Relaxed structures: SnSi2O6

One point defect at a time was put into SnSi2O6: O vacancy (site 3 of 3); Si vacancy; Sn vacancy. The perfect cell has 36 atoms. Its lattice was held, and the atoms relaxed.

A neutral O vacancy (site 3 of 3) in SnSi2O6 (C2), 36-atom cell, relaxed in PBEsol:
35
Lattice="0.0359 4.8646 5.6795 0.0359 -4.8646 5.6795 9.1994 0 0.0559" pbc="T T T"
O 3.949 0.882 1.483
O 1.361 1.145 2.038
Sn 4.862 -0.414 2.668
Sn 0.035 2.276 2.865
O 3.372 -1.368 3.553
O 7.832 1.238 3.751
O 0.803 -1.485 4.228
O 5.28 0.783 4.201
O 0.664 3.393 4.32
Si 2.308 -1.094 4.739
Si 6.786 -3.59 4.827
Si 2.156 3.816 4.801
Si 6.646 1.309 4.861
O 2.133 -4.35 5.245
O 6.769 -2.013 5.241
O 2.228 0.475 5.197
O 6.421 2.833 5.473
O 2.665 -1.941 6.102
O 2.586 2.933 6.107
O 7.092 -4.442 6.194
O 7.089 0.431 6.172
Si 2.551 1.357 6.526
Si 2.567 -3.502 6.593
Si 7.108 -1.139 6.591
Si 6.885 3.765 6.719
O 8.58 -1.515 7.144
O 4.013 1 7.142
O 8.198 3.283 7.487
O 1.38 1.093 7.637
O 5.994 -1.423 7.75
Sn 4.645 -0.246 8.485
Sn 0.105 2.179 8.596
O 3.231 -1.312 9.254
O 8.008 0.971 9.434
O 5.386 0.892 9.874

A neutral Sn vacancy in SnSi2O6 (C2), 36-atom cell, spin-polarized, relaxed in PBEsol:
{"group": "C2", "cell": {"a": 11.359, "b": 9.729, "c": 9.2, "beta": 90.71}, "sites": [["O", "4c", 0.0539, 0.1003, 0.6734], ["O", "4c", 0.063, 0.6177, 0.6534], ["O", "4c", 0.0665, 0.363, 0.1515], ["O", "4c", 0.0673, 0.8601, 0.1537], ["O", "4c", 0.1228, 0.094, 0.9302], ["O", "4c", 0.1253, 0.3332, 0.4294], ["O", "4c", 0.1254, 0.5969, 0.9322], ["O", "4c", 0.1316, 0.8431, 0.4328], ["O", "4c", 0.2107, 0.7994, 0.7771], ["O", "4c", 0.2117, 0.2957, 0.7754], ["O", "4c", 0.2121, 0.5472, 0.2763], ["O", "4c", 0.2158, 0.0466, 0.2711], ["Si", "4c", 0.1698, 0.6383, 0.7706], ["Si", "4c", 0.1719, 0.3853, 0.2704], ["Si", "4c", 0.1721, 0.1358, 0.7699], ["Si", "4c", 0.1741, 0.8873, 0.2715], ["Sn", "2a", 0, 0.4797, 0], ["Sn", "2a", 0, 0.9716, 0], ["Sn", "2b", 0, 0.7336, 0.5]]}
